Trigonal Pd2Ni7Sn3 from first principles

Pd2Ni7Sn3 was derived from Ag2Cu7Sn3 (P3m1; itself made from Cu3Sn by substitution) by replacing Cu by Co, then replacing Ag by Pd, then replacing Co by Ni.

How was it computed?
The geometry is from PBEsol (VASP, 450 eV cutoff) under symmetry constraints. Values from the machine-learned potential PET-OMat-S follow a separate relaxation.

Computing times, on virtual CPUs of a shared server
Method | k-points | One run
PBEsol (VASP) | 8×8×3 | 2.5 min on 2 CPUs
PET-OMat-S | n/a | under 1 s on 1 CPU
One run is the wall time to compute the 12-atom cell from scratch, at fixed geometry with those k-points, plus any analysis of its bands, orbitals and charges, which differs between methods.

A machine-learned potential finds that this structure, once disturbed, distorts and gains at least 37 meV per atom. The density of states is a broadened average over interpolated bands, and can be 20% or more from the value at the Fermi level itself. The properties listed below are for a state with no moment on Ni.

Where are the atoms?
The crystal is trigonal (P3m1). Its primitive cell in extended XYZ format, in Å:
12
Lattice="4.2154 0 0 -2.1077 3.6506 0 0 0 10.3786" pbc="T T T"
Ni 0 2.434 8.621
Ni 0 0 7.776
Ni 2.108 1.217 9.392
Ni 0 0 5.314
Ni 2.108 1.217 4.379
Ni 0 2.434 6.135
Ni 0 2.434 0.734
Pd 2.108 1.217 1.599
Pd 0 0 2.705
Sn 0 0 10.3
Sn 2.108 1.217 6.902
Sn 0 2.434 3.604

What is known of its stability?
At 0 K, PET-OMat-S finds it unstable against strain.

What does the calculation predict?
Property | PBEsol | PET-OMat-S
Formation energy (eV/atom) | −0.217 | −0.176
Volume per atom (Å³) | 13.31 | 13.86
Density of states within 0.4 eV of E_F (states/eV per atom) | 0.73 | n/a

It has no band gap in PBEsol, and the states at the Fermi level are mainly Ni d.